Relaxed structures: InGaS3

In InGaS3, a fraction x of the In atoms was replaced by Al. Every composition used one cell of 10 atoms with 2 of these sites, and the atoms and the lattice relaxed.

InGaS3 (R3c), relaxed in LDA (GPAW):
{"group": "R3c", "cell": {"a": 6.309, "c": 16.878}, "sites": [["Ga", "6a", 0, 0, 0.3537], ["In", "6a", 0, 0, 0.1412], ["S", "18b", 0.0478, 0.3571, 0.9184]]}

InGaS3 (R3c), relaxed in PBE+D3(BJ) (VASP):
{"group": "R3c", "cell": {"a": 6.383, "c": 17.039}, "sites": [["Ga", "6a", 0, 0, 0.1441], ["In", "6a", 0, 0, 0.3597], ["S", "18b", 0.0226, 0.3812, 0.4154]]}

AlInGa2S6 (R3), relaxed in LDA (GPAW):
{"group": "R3", "cell": {"a": 6.173, "c": 16.652}, "sites": [["Al", "3a", 0, 0, 0.3485], ["Ga", "3a", 0, 0, 0.1416], ["Ga", "3a", 0, 0, 0.651], ["In", "3a", 0, 0, 0.8592], ["S", "9b", 0.0212, 0.7207, 0.2519], ["S", "9b", 0.0249, 0.3536, 0.4146]]}

AlInGa2S6 (R3), relaxed in PBE+D3(BJ) (VASP):
{"group": "R3", "cell": {"a": 6.227, "c": 16.792}, "sites": [["Al", "3a", 0, 0, 0.6521], ["Ga", "3a", 0, 0, 0.3494], ["Ga", "3a", 0, 0, 0.8611], ["In", "3a", 0, 0, 0.1396], ["S", "9b", 0.0058, 0.3154, 0.2517], ["S", "9b", 0.0545, 0.6898, 0.4142]]}

AlGaS3 (R3c), relaxed in LDA (GPAW):
{"group": "R3c", "cell": {"a": 6.041, "c": 16.333}, "sites": [["Al", "6a", 0, 0, 0.3491], ["Ga", "6a", 0, 0, 0.1457], ["S", "18b", 0.0349, 0.3594, 0.4184]]}

AlGaS3 (R3c), relaxed in PBE+D3(BJ) (VASP):
{"group": "R3c", "cell": {"a": 6.076, "c": 16.419}, "sites": [["Al", "6a", 0, 0, 0.349], ["Ga", "6a", 0, 0, 0.1446], ["S", "18b", 0.0341, 0.3578, 0.4188]]}
